Relaxed structures: Ti3O5

A uniaxial stress strained Ti3O5 along [100]. Positive strain is tensile. The atoms and the rest of the lattice relaxed, so that the only stress is the imposed one.

Ti3O5 (C2/c), -1.2% uniaxial strain along [100], relaxed in r2SCAN (VASP):
{"group": "C2/c", "cell": {"a": 9.983, "b": 5.059, "c": 7.218, "beta": 111.73}, "sites": [["O", "4e", 0, 0.1859, 0.25], ["O", "8f", 0.0825, 0.3431, 0.941], ["O", "8f", 0.1898, 0.165, 0.6522], ["Ti", "4a", 0, 0, 0], ["Ti", "8f", 0.1271, 0.4863, 0.2162]]}

Ti3O5 (C2/c), -1.2% uniaxial strain along [100], relaxed in PBEsol (Quantum ESPRESSO):
{"group": "C2/c", "cell": {"a": 9.937, "b": 5.019, "c": 7.188, "beta": 111.73}, "sites": [["O", "4e", 0, 0.1851, 0.25], ["O", "8f", 0.0828, 0.3421, 0.9405], ["O", "8f", 0.1903, 0.1645, 0.6516], ["Ti", "4a", 0, 0, 0], ["Ti", "8f", 0.1265, 0.4875, 0.2149]]}

Ti3O5 (C2/c), -2.4% uniaxial strain along [100], relaxed in r2SCAN (VASP):
{"group": "C2/c", "cell": {"a": 9.861, "b": 5.077, "c": 7.224, "beta": 111.23}, "sites": [["O", "4e", 0, 0.1852, 0.75], ["O", "8f", 0.0836, 0.3424, 0.4411], ["O", "8f", 0.1902, 0.1653, 0.151], ["Ti", "4a", 0, 0, 0], ["Ti", "8f", 0.1265, 0.4876, 0.7145]]}

Ti3O5 (C2/c), -2.4% uniaxial strain along [100], relaxed in PBEsol (Quantum ESPRESSO):
{"group": "C2/c", "cell": {"a": 9.816, "b": 5.035, "c": 7.197, "beta": 111.25}, "sites": [["O", "4e", 0, 0.1845, 0.75], ["O", "8f", 0.0839, 0.3416, 0.4403], ["O", "8f", 0.1907, 0.1653, 0.1503], ["Ti", "4a", 0, 0, 0], ["Ti", "8f", 0.126, 0.488, 0.7129]]}

Ti3O5 (C2/c), -3.6% uniaxial strain along [100], relaxed in r2SCAN (VASP):
{"group": "C2/c", "cell": {"a": 9.74, "b": 5.097, "c": 7.23, "beta": 110.72}, "sites": [["O", "4e", 0, 0.1844, 0.75], ["O", "8f", 0.0847, 0.3413, 0.4415], ["O", "8f", 0.1907, 0.1654, 0.15], ["Ti", "4a", 0, 0, 0], ["Ti", "8f", 0.1258, 0.4895, 0.7129]]}

Ti3O5 (C2/c), -3.6% uniaxial strain along [100], relaxed in PBEsol (Quantum ESPRESSO):
{"group": "C2/c", "cell": {"a": 9.696, "b": 5.052, "c": 7.205, "beta": 110.76}, "sites": [["O", "4e", 0, 0.184, 0.75], ["O", "8f", 0.085, 0.341, 0.4402], ["O", "8f", 0.1911, 0.1659, 0.149], ["Ti", "4a", 0, 0, 0], ["Ti", "8f", 0.1255, 0.4887, 0.7108]]}

Ti3O5 (C2/c), -3.6% uniaxial strain along [100], other dimensions held, relaxed in r2SCAN (VASP):
{"group": "C2/c", "cell": {"a": 9.741, "b": 5.041, "c": 7.175, "beta": 111.49}, "sites": [["O", "4e", 0, 0.1825, 0.75], ["O", "8f", 0.0856, 0.341, 0.4413], ["O", "8f", 0.1906, 0.1688, 0.148], ["Ti", "4a", 0, 0, 0], ["Ti", "8f", 0.1261, 0.4869, 0.7144]]}

Ti3O5 (C2/c), -3.6% uniaxial strain along [100], other dimensions held, relaxed in PBEsol (Quantum ESPRESSO):
{"group": "C2/c", "cell": {"a": 9.696, "b": 5.002, "c": 7.143, "beta": 111.46}, "sites": [["O", "4e", 0, 0.1822, 0.75], ["O", "8f", 0.0859, 0.3402, 0.4401], ["O", "8f", 0.1911, 0.169, 0.1469], ["Ti", "4a", 0, 0, 0], ["Ti", "8f", 0.1257, 0.487, 0.7124]]}
